Relaxed structures: Y4Si5Ge

In Y4Si5Ge, every Si atom was replaced by Ga, Sn or Pb. Each began in the structure of Y4Si5Ge, and the atoms and the lattice relaxed within its symmetry.

Y4Ga5Ge (C2/m), relaxed in PBEsol (VASP):
{"group": "C2/m", "cell": {"a": 7.189, "b": 8.878, "c": 7.189, "beta": 113.25}, "sites": [["Ga", "2a", 0, 0, 0], ["Ga", "4i", 0.1045, 0, 0.3897], ["Ga", "4i", 0.1089, 0.5, 0.897], ["Ge", "2d", 0, 0.5, 0.5], ["Y", "8j", 0.2469, 0.22, 0.7475]]}

Y4Sn5Ge (C2/m), unstable to distortion according to a learned potential, relaxed in PBEsol (VASP):
{"group": "C2/m", "cell": {"a": 8.277, "b": 8.712, "c": 8.145, "beta": 119.36}, "sites": [["Ge", "2a", 0, 0, 0], ["Sn", "2c", 0, 0, 0.5], ["Sn", "4i", 0.1975, 0.5, 0.612], ["Sn", "4i", 0.2033, 0.5, 0.0899], ["Y", "8j", 0.0083, 0.2669, 0.2464]]}

Y4Pb5Ge (C2/m), unstable to distortion according to a learned potential, relaxed in PBEsol (VASP):
{"group": "C2/m", "cell": {"a": 8.709, "b": 8.778, "c": 8.06, "beta": 117.47}, "sites": [["Ge", "2a", 0, 0, 0], ["Pb", "2c", 0, 0, 0.5], ["Pb", "4i", 0.1967, 0.5, 0.6192], ["Pb", "4i", 0.2045, 0.5, 0.0844], ["Y", "8j", 0.0121, 0.2622, 0.2446]]}

Y4Ga5Ge (C2/m), held on the lattice of Y4Si5Ge, relaxed in r2SCAN (VASP):
{"group": "C2/m", "cell": {"a": 7.248, "b": 8.451, "c": 7.225, "beta": 113.55}, "sites": [["Ga", "2a", 0, 0, 0], ["Ga", "4i", 0.1044, 0, 0.3895], ["Ga", "4i", 0.1084, 0.5, 0.8978], ["Ge", "2d", 0, 0.5, 0.5], ["Y", "8j", 0.2462, 0.2194, 0.7468]]}

Y4Ga5Ge (C2/m), held on the lattice of Y4Si5Ge, relaxed in PBEsol (VASP):
{"group": "C2/m", "cell": {"a": 7.14, "b": 8.404, "c": 7.13, "beta": 113.55}, "sites": [["Ga", "2a", 0, 0, 0], ["Ga", "4i", 0.104, 0, 0.3902], ["Ga", "4i", 0.1081, 0.5, 0.8977], ["Ge", "2d", 0, 0.5, 0.5], ["Y", "8j", 0.2466, 0.2197, 0.747]]}
